Relaxed structures: Sr2CoReO6

Films of Sr2CoReO6 with (100) faces were cut to different thicknesses. Each has the bulk's composition, and bare surfaces. The in-plane lattice was held at the bulk's, and all atoms relaxed.

The (100) surface of Sr2CoReO6 (I4/m), 5.6 Å film, spin-polarized, not the ground state, relaxed in PBE (Quantum ESPRESSO):
20
Lattice="8.0117 0 0 0 5.5828 0 0 0 18.2462" pbc="T T F"
O 0 4.055 6.399
O 0 1.225 6.938
O 4.006 1.115 7.066
Sr 2.022 5.541 7.574
Sr 5.989 5.541 7.574
Re 0 2.879 7.708
Co 4.006 2.614 7.999
O 1.813 2.642 8.175
O 6.198 2.642 8.175
O 4.006 4.14 9.082
O 0 4.235 9.164
O 2.193 0.15 10.072
O 5.819 0.15 10.072
Co 0 0.178 10.247
Re 4.006 5.495 10.538
Sr 1.983 2.833 10.673
Sr 6.028 2.833 10.673
O 0 1.676 11.18
O 4.006 1.567 11.308
O 4.006 4.319 11.847

The (100) surface of Sr2CoReO6 (I4/m), 8.4 Å film, spin-polarized, not the ground state, relaxed in PBE (Quantum ESPRESSO):
30
Lattice="8.0117 0 0 0 5.5828 0 0 0 21.0414" pbc="T T F"
O 0 4.197 6.388
O 4.006 1.28 6.629
O 0 1.228 7.274
Sr 2.157 0.079 7.504
Sr 5.855 0.079 7.504
Re 0 3.005 7.686
Co 4.006 2.682 7.78
O 1.9 2.9 7.901
O 6.111 2.9 7.901
O 4.006 4.524 8.875
O 0 3.855 9.382
O 4.006 1.62 9.507
Co 0 0 10.521
O 1.996 0 10.521
Re 4.006 0 10.521
O 6.016 0 10.521
Sr 2.058 2.791 10.521
Sr 5.954 2.791 10.521
O 4.006 3.962 11.534
O 0 1.728 11.659
O 4.006 1.059 12.166
O 1.9 2.683 13.14
O 6.111 2.683 13.14
Co 4.006 2.9 13.261
Re 0 2.577 13.356
Sr 2.157 5.504 13.537
Sr 5.855 5.504 13.537
O 0 4.355 13.767
O 4.006 4.303 14.412
O 0 1.385 14.653

The (100) surface of Sr2CoReO6 (I4/m), 11.2 Å film, spin-polarized, not the ground state, relaxed in PBE (Quantum ESPRESSO):
40
Lattice="8.0117 0 0 0 5.5828 0 0 0 23.8366" pbc="T T F"
O 0 4.125 6.313
O 4.006 1.263 6.671
Sr 2.149 0.04 7.512
Sr 5.863 0.04 7.512
O 0 1.174 7.519
Re 0 3.007 7.676
Co 4.006 2.675 7.806
O 1.912 2.919 7.894
O 6.1 2.919 7.894
O 4.006 4.549 8.889
O 0 3.908 9.324
O 4.006 1.706 9.569
O 2.051 0.069 10.446
O 5.961 0.069 10.446
Re 4.006 0.061 10.498
Sr 2.004 2.882 10.537
Sr 6.008 2.882 10.537
Co 0 5.564 10.699
O 0 1.727 11.635
O 4.006 4.067 11.622
O 4.006 1.065 12.202
O 0 4.307 12.215
Co 4.006 2.81 13.138
Re 0 2.731 13.339
Sr 2.002 5.493 13.3
Sr 6.009 5.493 13.3
O 1.955 2.722 13.39
O 6.057 2.722 13.39
O 0 1.085 14.268
O 4.006 4.466 14.513
O 0 3.825 14.947
O 2.094 5.455 15.942
O 5.917 5.455 15.942
Co 0 0.117 16.03
Re 4.006 5.368 16.16
O 4.006 1.617 16.318
Sr 1.857 2.751 16.324
Sr 6.155 2.751 16.324
O 0 1.528 17.166
O 4.006 4.249 17.524
